Crystal record: La2AsBi (Imma)

La2AsBi was derived from La2AsBi (R-3m) by rearranging the As and Bi atoms into a pattern of space group Imma.

Method
We optimised the atoms and lattice with plane-wave r2SCAN in VASP, keeping the symmetry. For comparison we relaxed it with PBEsol (VASP) and the machine-learned potential PET-OMAD-S.

Computing times, on virtual CPUs of a shared Intel Xeon server
Method | k-points | One run
r2SCAN (VASP) | 5×5×5 | 40 min on 16 CPUs
PBEsol (VASP) | 5×5×5 | 5.4 min on 16 CPUs
HSE06 (VASP) | 3×3×3 | 42 min on 16 CPUs
PET-OMAD-S | n/a | under 1 s on 1 CPU
One run is the wall time to compute the 16-atom cell from scratch, at fixed geometry with those k-points, plus any analysis of its bands, orbitals and charges, which differs between methods.

Structure
data_La2AsBi
_symmetry_space_group_name_H-M 'Imma'
_symmetry_Int_Tables_number 74
_cell_length_a 9.078
_cell_length_b 12.857
_cell_length_c 9.108
_cell_angle_alpha 90
_cell_angle_beta 90
_cell_angle_gamma 90
loop_
_atom_site_label
_atom_site_fract_x
_atom_site_fract_y
_atom_site_fract_z
As1 0.25 0.25 0.75
As2 0 0 0
Bi1 0 0 0.5
La1 0 0.25 0.5131
La2 0.25 0.0059 0.75
La3 0 0.75 0.0119
Bi2 0.25 0.25 0.25

Stability
At 0 K, PET-OMAD-S finds a vibration that is very soft or unstable. In r2SCAN another ordering, of space group R-3m, lies 26 meV/atom lower.

Properties
Property | r2SCAN | PBEsol | PET-OMAD-S
Formation energy (eV/atom) | −1.541 | −1.256 | −1.094
Volume per atom (Å³) | 33.22 | 31.81 | 32.35
Bulk modulus (GPa) | n/a | n/a | 51

It has no band gap in r2SCAN.